Relaxed structures: TaSi7C8

A uniaxial stress strained TaSi7C8 along [0001]. Positive strain is tensile. Indices refer to the conventional cell of the ordered crystal (R3m). The atoms and the rest of the lattice relaxed, so that the only stress is the imposed one.

TaSi7C8 (R3m), relaxed in PBE (VASP):
{"group": "R3m", "cell": {"a": 3.127, "c": 62.283}, "sites": [["C", "3a", 0, 0, 0.1267], ["C", "3a", 0, 0, 0.2482], ["C", "3a", 0, 0, 0.3791], ["C", "3a", 0, 0, 0.5005], ["C", "3a", 0, 0, 0.6221], ["C", "3a", 0, 0, 0.7528], ["C", "3a", 0, 0, 0.8744], ["C", "3a", 0, 0, 0.9957], ["Si", "3a", 0, 0, 0.096], ["Si", "3a", 0, 0, 0.2176], ["Si", "3a", 0, 0, 0.4699], ["Si", "3a", 0, 0, 0.5915], ["Si", "3a", 0, 0, 0.7221], ["Si", "3a", 0, 0, 0.8438], ["Si", "3a", 0, 0, 0.9653], ["Ta", "3a", 0, 0, 0.3444]]}

TaSi7C8 (R3m), +0.8% uniaxial strain along [0001], relaxed in PBE (VASP):
{"group": "R3m", "cell": {"a": 3.124, "c": 62.782}, "sites": [["C", "3a", 0, 0, 0.0044], ["C", "3a", 0, 0, 0.1257], ["C", "3a", 0, 0, 0.2472], ["C", "3a", 0, 0, 0.378], ["C", "3a", 0, 0, 0.4995], ["C", "3a", 0, 0, 0.6209], ["C", "3a", 0, 0, 0.7518], ["C", "3a", 0, 0, 0.8734], ["Si", "3a", 0, 0, 0.0347], ["Si", "3a", 0, 0, 0.1562], ["Si", "3a", 0, 0, 0.2779], ["Si", "3a", 0, 0, 0.4085], ["Si", "3a", 0, 0, 0.5301], ["Si", "3a", 0, 0, 0.7824], ["Si", "3a", 0, 0, 0.9039], ["Ta", "3a", 0, 0, 0.6556]]}

TaSi7C8 (R3m), +1.6% uniaxial strain along [0001], relaxed in PBE (VASP):
{"group": "R3m", "cell": {"a": 3.121, "c": 63.28}, "sites": [["C", "3a", 0, 0, 0.1266], ["C", "3a", 0, 0, 0.2482], ["C", "3a", 0, 0, 0.379], ["C", "3a", 0, 0, 0.5005], ["C", "3a", 0, 0, 0.622], ["C", "3a", 0, 0, 0.7528], ["C", "3a", 0, 0, 0.8743], ["C", "3a", 0, 0, 0.9956], ["Si", "3a", 0, 0, 0.0961], ["Si", "3a", 0, 0, 0.2177], ["Si", "3a", 0, 0, 0.47], ["Si", "3a", 0, 0, 0.5915], ["Si", "3a", 0, 0, 0.7222], ["Si", "3a", 0, 0, 0.8438], ["Si", "3a", 0, 0, 0.9653], ["Ta", "3a", 0, 0, 0.3444]]}

TaSi7C8 (R3m), +2.4% uniaxial strain along [0001], relaxed in PBE (VASP):
{"group": "R3m", "cell": {"a": 3.118, "c": 63.778}, "sites": [["C", "3a", 0, 0, 0.1266], ["C", "3a", 0, 0, 0.2481], ["C", "3a", 0, 0, 0.379], ["C", "3a", 0, 0, 0.5005], ["C", "3a", 0, 0, 0.622], ["C", "3a", 0, 0, 0.7528], ["C", "3a", 0, 0, 0.8743], ["C", "3a", 0, 0, 0.9955], ["Si", "3a", 0, 0, 0.0962], ["Si", "3a", 0, 0, 0.2177], ["Si", "3a", 0, 0, 0.47], ["Si", "3a", 0, 0, 0.5915], ["Si", "3a", 0, 0, 0.7222], ["Si", "3a", 0, 0, 0.8438], ["Si", "3a", 0, 0, 0.9653], ["Ta", "3a", 0, 0, 0.3444]]}

TaSi7C8 (R3m), +2.4% uniaxial strain along [0001], other dimensions held, relaxed in PBE (VASP):
{"group": "R3m", "cell": {"a": 3.127, "c": 63.778}, "sites": [["C", "3a", 0, 0, 0.1266], ["C", "3a", 0, 0, 0.2481], ["C", "3a", 0, 0, 0.379], ["C", "3a", 0, 0, 0.5005], ["C", "3a", 0, 0, 0.622], ["C", "3a", 0, 0, 0.7528], ["C", "3a", 0, 0, 0.8743], ["C", "3a", 0, 0, 0.9955], ["Si", "3a", 0, 0, 0.0962], ["Si", "3a", 0, 0, 0.2177], ["Si", "3a", 0, 0, 0.47], ["Si", "3a", 0, 0, 0.5915], ["Si", "3a", 0, 0, 0.7222], ["Si", "3a", 0, 0, 0.8438], ["Si", "3a", 0, 0, 0.9653], ["Ta", "3a", 0, 0, 0.3444]]}
